Crystal record: Mg3RuNi2In3 (P-62m)

This crystal was built from Mg3IrNi2In3 (P-62m) by replacing Ir by Ru.

r2SCAN: meta-GGA DFT (our DFT code), gave the structure
HSE06: hybrid DFT (our DFT code), relaxed for itself
PBEsol: plane-wave DFT (our DFT code), relaxed for itself
MACE-MPA-0: machine-learned potential, relaxed for itself

Computing times, on virtual CPUs of a shared AMD EPYC server
Method | k-points | One run
r2SCAN (our DFT code) | 5×5×10 | 66 s on 1 CPU
r2SCAN (VASP) | 5×5×10 | not given
PBEsol (our DFT code) | 5×5×10 | 36 s on 1 CPU
r2SCAN+rVV10 (our DFT code) | 5×5×10 | 75 s on 2 CPUs
HSE06 (our DFT code) | 5×5×10 | 79 s on 6 CPUs
MACE-MPA-0 | n/a | under 1 s on 1 CPU
PBEsol+DMFT (w2dynamics) | 12×6×6 | not given
One run is the wall time to compute the 9-atom cell from scratch, at fixed geometry with those k-points, plus any analysis of its bands, orbitals and charges, which differs between methods. DMFT's k-points and times are for primitive cells, which can have fewer atoms, and one run covers its bands and all the iterations of its loop.

A machine-learned potential finds that this structure, once disturbed, distorts and gains at least 25 meV per atom. The properties listed below are for a state with no moment on Ni. HSE06 tends to make a metal's bands too wide and its moments too large, so a GGA is often nearer to measurement. The density of states is a broadened average over interpolated bands, and can be 20% or more from the value at the Fermi level itself.

data_Mg3RuNi2In3
_symmetry_space_group_name_H-M 'P-62m'
_symmetry_Int_Tables_number 189
_cell_length_a 7.518
_cell_length_b 7.518
_cell_length_c 3.146
_cell_angle_alpha 90
_cell_angle_beta 90
_cell_angle_gamma 120
loop_
_atom_site_label
_atom_site_fract_x
_atom_site_fract_y
_atom_site_fract_z
Mg1 0 0.718 0
Ni1 0.3333 0.6667 0
In1 0 0.3769 0.5
Ru1 0 0 0.5

Property | r2SCAN | HSE06 | PBEsol | MACE-MPA-0
Formation energy (eV/atom) | −0.040 | −0.095 | −0.033 | −0.056
Volume per atom (Å³) | 17.11 | 17.22 | 16.84 | 17.80
Bulk modulus (GPa) | n/a | n/a | 88 | 71
Density of states at E_F (states/eV per atom) | 0.60 | 0.36 | 0.70 | n/a
Shear modulus (GPa) | n/a | n/a | 31 | 26
Debye temperature from elasticity (K) | n/a | n/a | 275 | 255
Highest phonon at Γ (cm⁻¹) | n/a | n/a | 297 | 268

It has no band gap in r2SCAN. It has none in HSE06 either. Dynamical mean-field theory (PBEsol+DMFT in w2dynamics; U = 8.5 eV and J = 0.93 eV on Ni d; U = 4.7 eV and J = 0.62 eV on Ru d) describes the paramagnet at 600 K. Such results depend on U and J. The paramagnet is a Fermi liquid. It has a mass enhancement of 1.2 and no large unscreened d moment.

At 0 K, PBEsol finds no imaginary vibration at the zone centre, though MACE-MPA-0 finds it unstable, with imaginary vibration in a supercell of 36 atoms (down to 133i cm⁻¹).